Relaxed structures: MoSe2

In MoSe2, one Mo atom in 8 was replaced by Fe or In. All runs used one cell of 24 atoms, in which the atoms and the lattice relaxed.

Fe substituting for Mo in MoSe2 (P63/mmc), 1 in 8, spin-polarized, relaxed in PBE+D3(BJ) (VASP):
{"group": "P-6m2", "cell": {"a": 6.561, "c": 12.662}, "sites": [["Fe", "1b", 0, 0, 0.5], ["Mo", "1c", "1/3", "2/3", 0], ["Mo", "3j", 0.3334, 0.1667, 0], ["Mo", "3k", 0.0042, 0.5021, 0.5], ["Se", "2g", 0, 0, 0.1321], ["Se", "2h", "1/3", "2/3", 0.3664], ["Se", "6n", 0.3245, 0.1623, 0.3721], ["Se", "6n", 0.5002, 0.0003, 0.1324]]}

In substituting for Mo in MoSe2 (P63/mmc), 1 in 8, relaxed in PBE+D3(BJ) (VASP):
{"group": "P-6m2", "cell": {"a": 6.657, "c": 12.7}, "sites": [["In", "1b", 0, 0, 0.5], ["Mo", "1c", "1/3", "2/3", 0], ["Mo", "3j", 0.3335, 0.1668, 0], ["Mo", "3k", 0.502, 0.0039, 0.5], ["Se", "2g", 0, 0, 0.1305], ["Se", "2h", "1/3", "2/3", 0.3719], ["Se", "6n", 0.0003, 0.5001, 0.1306], ["Se", "6n", 0.3538, 0.1769, 0.3619]]}
